Relaxed structures: Zr6CI12

In Zr6CI12, one I atom in 24 (3-fold site) was replaced by Cl, Br or Te. All runs used one cell of 38 atoms, in which the atoms and the lattice relaxed.

Zr6CI12 (R-3), relaxed in r2SCAN:
{"group": "R-3", "cell": {"a": 14.818, "c": 10.33}, "sites": [["C", "3a", 0, 0, 0], ["I", "18f", 0.0268, 0.5871, 0.6661], ["I", "18f", 0.0504, 0.1749, 0.3166], ["Zr", "18f", 0.0397, 0.14, 0.8742]]}

Zr6CI12 (R-3), relaxed in PBEsol:
{"group": "R-3", "cell": {"a": 14.388, "c": 10.023}, "sites": [["C", "3a", 0, 0, 0], ["I", "18f", 0.0203, 0.5848, 0.6659], ["I", "18f", 0.0508, 0.1775, 0.322], ["Zr", "18f", 0.0405, 0.1436, 0.8715]]}

Cl substituting for I (3-fold site) in Zr6CI12 (R-3), 1 in 24, relaxed in r2SCAN:
38
Lattice="7.4096 -4.2704 6.8838 -7.3994 -4.29 6.861 -0.022 -8.5199 -6.8475" pbc="T T T"
I -1.696 -10.122 -3.576
I 2.196 -9.14 -3.58
I -0.561 -6.28 -3.581
I 4.518 -9.888 0.034
I -1.105 -3.939 0.013
I -3.491 -11.769 0.055
I 0.516 -10.78 0.189
I -2.247 -7.889 0.204
I 1.658 -6.944 0.173
Zr 5.591 -12.289 1.335
Zr -6.128 -11.547 1.291
Zr 0.441 -1.805 1.3
Zr -0.45 -6.736 2.149
Zr -1.355 -9.811 2.174
Zr 1.766 -9.048 2.151
I 2.855 -11.453 3.446
Cl -3.552 -9.446 3.442
I -2.884 -5.646 3.446
I 1.083 -4.596 3.443
I -1.119 -12.459 3.469
C -0.009 -8.534 3.451
I 3.943 -7.513 3.459
Zr 0.448 -10.331 4.749
Zr -1.8 -8.048 4.729
Zr 1.316 -7.25 4.749
Zr -0.474 -15.294 5.594
Zr 6.059 -5.578 5.57
Zr -5.629 -4.807 5.559
I -1.692 -10.148 6.698
I 2.205 -9.183 6.725
I -0.575 -6.302 6.713
I -4.555 -7.217 6.844
I 1.079 -13.161 6.907
I 3.448 -5.298 6.876
C 7.38 -4.297 6.866
I 0.557 -10.821 10.476
I -2.216 -7.922 10.469
I 1.67 -6.966 10.478

Cl substituting for I (3-fold site) in Zr6CI12 (R-3), 1 in 24, relaxed in PBEsol:
38
Lattice="7.1999 -4.1467 6.6854 -7.187 -4.1638 6.6612 -0.0212 -8.2841 -6.657" pbc="T T T"
I -1.668 -9.864 -3.427
I 2.169 -8.883 -3.434
I -0.552 -6.071 -3.436
I -3.316 -11.408 0.042
I 4.327 -9.559 0.025
I -1.089 -3.902 0.014
I 0.513 -10.508 0.13
I -2.212 -7.659 0.141
I 1.633 -6.721 0.114
Zr 5.389 -11.933 1.313
Zr -5.924 -11.186 1.263
Zr 0.442 -1.793 1.288
Zr -1.35 -9.567 2.085
Zr 1.76 -8.802 2.06
Zr -0.45 -6.503 2.06
I 2.84 -11.176 3.344
Cl -3.528 -9.209 3.341
I -2.856 -5.429 3.347
I 1.072 -4.39 3.341
I -1.09 -12.189 3.364
C -0.007 -8.294 3.35
I 3.905 -7.275 3.357
Zr 0.451 -10.083 4.637
Zr -1.795 -7.813 4.618
Zr 1.309 -7.012 4.637
Zr -0.473 -14.815 5.392
Zr 5.858 -5.448 5.383
Zr -5.424 -4.677 5.366
I -1.657 -9.889 6.56
I 2.181 -8.927 6.581
I -4.369 -7.061 6.641
I -0.571 -6.092 6.571
I 1.068 -12.707 6.693
I 3.274 -5.171 6.674
C 7.172 -4.168 6.665
I 0.554 -10.541 10.118
I -2.187 -7.686 10.11
I 1.646 -6.735 10.116

Br substituting for I (3-fold site) in Zr6CI12 (R-3), 1 in 24, relaxed in r2SCAN:
38
Lattice="7.398 -4.2807 6.8805 -7.3948 -4.2836 6.8753 -0.004 -8.526 -6.8543" pbc="T T T"
I -1.67 -10.122 -3.58
I 2.221 -9.153 -3.586
I -0.534 -6.28 -3.584
I -3.455 -11.778 0.045
I 4.535 -9.897 0.031
I -1.099 -3.934 0.016
I 0.534 -10.786 0.187
I -2.231 -7.895 0.192
I 1.664 -6.948 0.178
Zr 5.611 -12.298 1.329
Zr -6.085 -11.536 1.305
Zr 0.448 -1.799 1.302
Zr -1.348 -9.826 2.161
Zr 1.772 -9.053 2.153
Zr -0.45 -6.745 2.15
I 2.86 -11.455 3.447
Br -3.729 -9.505 3.436
C -0.009 -8.544 3.45
I -2.876 -5.645 3.448
I 1.084 -4.606 3.445
I -1.101 -12.473 3.464
I 3.946 -7.521 3.46
Zr 0.447 -10.339 4.748
Zr -1.798 -8.049 4.737
Zr 1.32 -7.258 4.749
Zr -0.453 -15.299 5.601
Zr 6.057 -5.579 5.575
Zr -5.618 -4.799 5.574
I -1.684 -10.153 6.705
I 2.207 -9.19 6.724
I -0.568 -6.309 6.714
I 1.097 -13.165 6.906
I -4.545 -7.208 6.862
I 3.444 -5.3 6.879
C 7.383 -4.296 6.87
I 0.552 -10.82 10.489
I -2.217 -7.92 10.485
I 1.669 -6.969 10.488

Br substituting for I (3-fold site) in Zr6CI12 (R-3), 1 in 24, relaxed in PBEsol:
38
Lattice="7.1832 -4.1595 6.676 -7.1821 -4.1569 6.6765 0.0017 -8.2846 -6.6567" pbc="T T T"
I -1.636 -9.858 -3.421
I 2.201 -8.893 -3.431
I -0.519 -6.066 -3.428
I -3.273 -11.416 0.037
I 4.347 -9.563 0.027
I -1.081 -3.896 0.019
I 0.535 -10.512 0.127
I -2.195 -7.664 0.126
I 1.639 -6.723 0.118
Zr 5.411 -11.937 1.313
Zr -5.868 -11.166 1.293
Zr 0.451 -1.787 1.293
Zr -1.34 -9.581 2.068
Zr 1.766 -8.804 2.062
Zr -0.451 -6.511 2.059
I 2.846 -11.176 3.346
Br -3.708 -9.273 3.323
C -0.009 -8.302 3.347
I -2.854 -5.433 3.346
I 1.068 -4.397 3.343
I -1.072 -12.201 3.359
I 3.907 -7.28 3.359
Zr 0.449 -10.089 4.635
Zr -1.795 -7.815 4.62
Zr 1.311 -7.018 4.636
Zr -0.451 -14.814 5.406
Zr 5.852 -5.449 5.387
Zr -5.412 -4.666 5.385
I -1.656 -9.893 6.561
I 2.177 -8.932 6.581
I -0.57 -6.101 6.568
I 1.085 -12.706 6.697
I -4.358 -7.052 6.659
I 3.268 -5.174 6.677
C 7.174 -4.167 6.67
I 0.544 -10.538 10.128
I -2.191 -7.685 10.126
I 1.641 -6.739 10.125

Te substituting for I (3-fold site) in Zr6CI12 (R-3), 1 in 24, relaxed in r2SCAN:
38
Lattice="7.355 -4.3575 6.81 -7.3904 -4.2578 6.9086 0.1041 -8.521 -6.8014" pbc="T T T"
I -1.541 -10.094 -3.509
I 2.343 -9.187 -3.505
I -0.435 -6.256 -3.508
I 4.635 -9.943 0.039
I -1.073 -3.903 0.04
I -3.288 -11.788 0.076
I -2.141 -7.902 0.126
C -7.222 -12.713 0.17
I 0.606 -10.825 0.172
I 1.712 -6.971 0.191
Zr 5.713 -12.339 1.337
Zr 0.471 -1.77 1.324
Zr -5.862 -11.425 1.483
Zr -1.392 -9.902 2.102
Zr -0.429 -6.777 2.128
Zr 1.78 -9.085 2.151
I -0.997 -12.539 3.441
I 2.891 -11.465 3.448
Te -3.913 -9.62 3.377
C -0.065 -8.608 3.435
I -2.829 -5.661 3.425
I 3.941 -7.565 3.468
I 1.096 -4.663 3.451
Zr -1.901 -8.141 4.702
Zr 1.307 -7.309 4.743
Zr 0.466 -10.392 4.75
Zr -0.349 -15.313 5.639
Zr 6.058 -5.605 5.554
Zr -5.593 -4.753 5.632
I -1.647 -10.207 6.709
I 2.207 -9.221 6.719
I -0.605 -6.381 6.678
I 3.43 -5.337 6.846
I 1.174 -13.172 6.9
I -4.533 -7.169 6.915
I 0.533 -10.841 10.483
I -2.224 -7.946 10.479
I 1.66 -7.009 10.467

Te substituting for I (3-fold site) in Zr6CI12 (R-3), 1 in 24, relaxed in PBEsol:
38
Lattice="7.1615 -4.1945 6.6105 -7.1738 -4.1355 6.6587 0.0572 -8.2881 -6.6095" pbc="T T T"
I -1.574 -9.848 -3.367
I 2.258 -8.934 -3.361
I -0.483 -6.06 -3.367
I -3.179 -11.435 0.026
I 4.403 -9.586 0.023
I -1.067 -3.877 0.029
C -7.075 -12.382 0.091
I 0.58 -10.534 0.09
I -2.134 -7.66 0.06
I 1.674 -6.729 0.098
Zr 5.465 -11.954 1.312
Zr 0.463 -1.773 1.311
Zr -5.723 -11.092 1.397
Zr -1.372 -9.621 2.007
Zr 1.771 -8.819 2.029
Zr -0.435 -6.521 2.018
I -1.004 -12.236 3.323
I 2.866 -11.174 3.318
Te -3.884 -9.345 3.273
C -0.044 -8.334 3.315
I 3.903 -7.297 3.339
I -2.815 -5.426 3.316
I 1.083 -4.424 3.319
Zr 0.464 -10.117 4.616
Zr -1.873 -7.873 4.575
Zr 1.302 -7.041 4.609
Zr 5.859 -5.454 5.346
Zr -0.382 -14.808 5.385
Zr -5.387 -4.636 5.384
I 2.189 -8.941 6.547
I -0.589 -6.135 6.519
I 1.134 -12.697 6.645
I -1.613 -9.911 6.554
I 3.266 -5.184 6.627
I -4.349 -7.02 6.663
I 0.55 -10.541 10.07
I -2.179 -7.683 10.062
I 1.646 -6.753 10.053
